Relaxed structures: Ta3NbO10

A uniaxial stress strained Ta3NbO10 along [100]. Positive strain is tensile. Indices refer to the conventional cell of the ordered crystal (P1). The atoms and the rest of the lattice relaxed, so that the only stress is the imposed one.

Ta3NbO10 (P1), relaxed in r2SCAN (VASP):
14
Lattice="4.8768 0 -0.0003 -0.0069 5.5472 -0.0006 -2.4278 -1.5459 6.2297" pbc="T T T"
O 4.367 1.397 0.009
O 2.167 2.298 1.375
O 2.695 5.064 1.373
Nb 1.201 3.789 1.72
Ta 3.696 1.016 1.763
O 0.348 0.081 2.559
O -0.351 2.85 2.554
O 2.786 1.157 3.668
O 2.098 3.934 3.686
Ta 1.244 0.188 4.484
Ta -1.234 2.972 4.467
O -0.258 -1.06 4.863
O 0.269 1.709 4.854
O -1.933 2.615 6.226

Ta3NbO10 (P1), -3% uniaxial strain along [100], relaxed in r2SCAN (VASP):
14
Lattice="4.7303 -0.0001 -0.001 -0.0068 5.6101 -0.0031 -2.3558 -1.5661 6.2657" pbc="T T T"
O 4.287 1.411 0.008
O 2.1 2.345 1.36
O 2.615 5.143 1.357
Nb 1.154 3.851 1.714
Ta 3.593 1.048 1.758
O 0.334 0.076 2.593
O -0.335 2.877 2.585
O 2.698 1.175 3.67
O 2.036 3.981 3.686
Ta 1.216 0.167 4.522
Ta -1.207 2.983 4.505
O -0.255 -1.095 4.913
O 0.264 1.705 4.902
O -1.927 2.642 6.258

Ta3NbO10 (P1), -3% uniaxial strain along [100], relaxed in PBEsol (VASP):
14
Lattice="4.7296 -0.0002 -0.0007 -0.007 5.5917 -0.0003 -2.355 -1.5578 6.2627" pbc="T T T"
O 4.291 1.405 0.007
O 2.111 2.353 1.367
O 2.602 5.141 1.365
Nb 1.149 3.854 1.721
Ta 3.599 1.061 1.76
O 0.335 0.075 2.596
O -0.333 2.87 2.589
O 2.698 1.171 3.665
O 2.034 3.968 3.68
Ta 1.221 0.155 4.515
Ta -1.214 2.96 4.504
O -0.247 -1.102 4.907
O 0.256 1.689 4.896
O -1.93 2.635 6.26

Ta3NbO10 (P1), -1.5% uniaxial strain along [100], relaxed in r2SCAN (VASP):
14
Lattice="4.8035 0 -0.0007 -0.0068 5.5783 -0.0029 -2.3918 -1.5572 6.2473" pbc="T T T"
O 4.328 1.404 0.008
O 2.133 2.32 1.367
O 2.655 5.102 1.363
Nb 1.177 3.819 1.716
Ta 3.644 1.031 1.76
O 0.341 0.079 2.576
O -0.343 2.863 2.569
O 2.742 1.165 3.668
O 2.067 3.956 3.685
Ta 1.23 0.177 4.503
Ta -1.22 2.977 4.485
O -0.257 -1.077 4.888
O 0.267 1.707 4.877
O -1.93 2.627 6.241

Ta3NbO10 (P1), -1.5% uniaxial strain along [100], relaxed in PBEsol (VASP):
14
Lattice="4.8027 0 -0.0004 -0.0068 5.5599 0.0008 -2.3911 -1.5478 6.2449" pbc="T T T"
O 4.33 1.397 0.007
O 2.144 2.328 1.376
O 2.644 5.1 1.374
Nb 1.173 3.822 1.724
Ta 3.649 1.044 1.762
O 0.343 0.079 2.578
O -0.342 2.857 2.573
O 2.743 1.162 3.665
O 2.064 3.943 3.681
Ta 1.235 0.166 4.496
Ta -1.226 2.955 4.485
O -0.25 -1.083 4.881
O 0.259 1.693 4.871
O -1.932 2.622 6.244

Ta3NbO10 (P1), +1.5% uniaxial strain along [100], relaxed in r2SCAN (VASP):
14
Lattice="4.9498 0.0001 0.0001 -0.0069 5.5174 0.0046 -2.4636 -1.532 6.2132" pbc="T T T"
O 4.406 1.39 0.011
O 2.202 2.28 1.385
O 2.733 5.032 1.384
Nb 1.224 3.763 1.726
Ta 3.747 1.005 1.767
O 0.352 0.085 2.544
O -0.357 2.838 2.542
O 2.828 1.153 3.669
O 2.131 3.915 3.69
Ta 1.258 0.198 4.467
Ta -1.247 2.968 4.452
O -0.257 -1.044 4.84
O 0.27 1.71 4.833
O -1.935 2.606 6.214

Ta3NbO10 (P1), +1.5% uniaxial strain along [100], relaxed in PBEsol (VASP):
14
Lattice="4.949 0.0002 0.0004 -0.0068 5.4997 0.0107 -2.4629 -1.5203 6.2112" pbc="T T T"
O 4.405 1.384 0.01
O 2.214 2.29 1.397
O 2.721 5.032 1.399
Nb 1.22 3.767 1.738
Ta 3.75 1.019 1.771
O 0.355 0.087 2.546
O -0.356 2.835 2.546
O 2.83 1.15 3.669
O 2.127 3.903 3.691
Ta 1.261 0.189 4.46
Ta -1.252 2.948 4.452
O -0.25 -1.048 4.831
O 0.261 1.698 4.826
O -1.932 2.604 6.218

Ta3NbO10 (P1), +3% uniaxial strain along [100], relaxed in r2SCAN (VASP):
14
Lattice="5.0229 0.0001 0.0006 -0.0071 5.4881 0.011 -2.4993 -1.5167 6.1973" pbc="T T T"
O 4.444 1.383 0.013
O 2.237 2.265 1.396
O 2.77 5.003 1.398
Nb 1.248 3.738 1.734
Ta 3.798 0.994 1.773
O 0.356 0.089 2.53
O -0.364 2.828 2.531
O 2.87 1.149 3.671
O 2.165 3.897 3.696
Ta -1.261 2.964 4.437
Ta 1.271 0.209 4.451
O -0.255 -1.029 4.817
O 0.27 1.711 4.813
O -1.935 2.599 6.203

Ta3NbO10 (P1), +3% uniaxial strain along [100], relaxed in PBEsol (VASP):
14
Lattice="5.0221 0.0004 0.0007 -0.0067 5.4707 0.0182 -2.4989 -1.5038 6.1954" pbc="T T T"
O 4.441 1.377 0.013
O 0.567 4.102 0.013
O 2.25 2.275 1.41
O 2.758 5.003 1.415
Nb 1.244 3.744 1.747
Ta 3.801 1.009 1.777
O 0.36 0.092 2.531
O -0.363 2.825 2.535
O 2.872 1.147 3.672
O 2.16 3.886 3.699
Ta 1.275 0.2 4.443
Ta -1.265 2.945 4.438
O -0.248 -1.032 4.807
O 0.261 1.7 4.806

Ta3NbO10 (P1), +3% uniaxial strain along [100], other dimensions held, relaxed in r2SCAN (VASP):
14
Lattice="5.0229 -0.0009 -0.0008 -0.0081 5.5487 -0.0013 -2.5009 -1.5467 6.2293" pbc="T T T"
O 4.42 1.398 0.01
O 2.244 2.306 1.408
O 2.759 5.073 1.404
Nb 1.248 3.776 1.735
Ta 3.795 1.001 1.782
O 0.343 0.079 2.542
O -0.355 2.846 2.539
O 2.858 1.16 3.682
O 2.176 3.938 3.703
Ta -1.26 2.987 4.446
Ta 1.268 0.201 4.468
O -0.245 -1.07 4.828
O 0.26 1.7 4.82
O -1.913 2.613 6.224

Ta3NbO10 (P1), +3% uniaxial strain along [100], other dimensions held, relaxed in PBEsol (VASP):
14
Lattice="5.0221 0.0002 0 -0.0069 5.5276 0.0054 -2.4998 -1.5338 6.2305" pbc="T T T"
O 4.415 1.391 0.01
O 2.257 2.315 1.424
O 2.748 5.069 1.423
Nb 1.246 3.781 1.749
Ta 3.797 1.017 1.788
O 0.347 0.081 2.545
O -0.353 2.84 2.543
O 2.861 1.159 3.685
O 2.173 3.926 3.707
Ta -1.263 2.964 4.449
Ta 1.272 0.19 4.463
O -0.237 -1.072 4.82
O 0.252 1.688 4.814
O -1.906 2.61 6.233
